Relaxed structures: MnCoNi6

One point defect at a time was put into MnCoNi6: Co vacancy; Ni vacancy (next to 4 Mn and 8 Ni). The perfect cell has 32 atoms. Its lattice was held, and the atoms relaxed.

A neutral Ni vacancy (next to 4 Mn and 8 Ni) in MnCoNi6 (P4/mmm), 32-atom cell, spin-polarized, relaxed in PBEsol (VASP):
{"group": "I4/mmm", "cell": {"a": 6.971, "c": 14.006}, "sites": [["Co", "8f", 0.25, 0.25, 0.25], ["Mn", "8h", 0.2394, 0.2394, 0.5], ["Ni", "2a", 0, 0, 0], ["Ni", "4c", 0, 0.5, 0], ["Ni", "4d", 0, 0.5, 0.25], ["Ni", "4e", 0, 0, 0.2494], ["Ni", "16n", 0, 0.2497, 0.3704], ["Ni", "16n", 0, 0.2504, 0.1265]]}
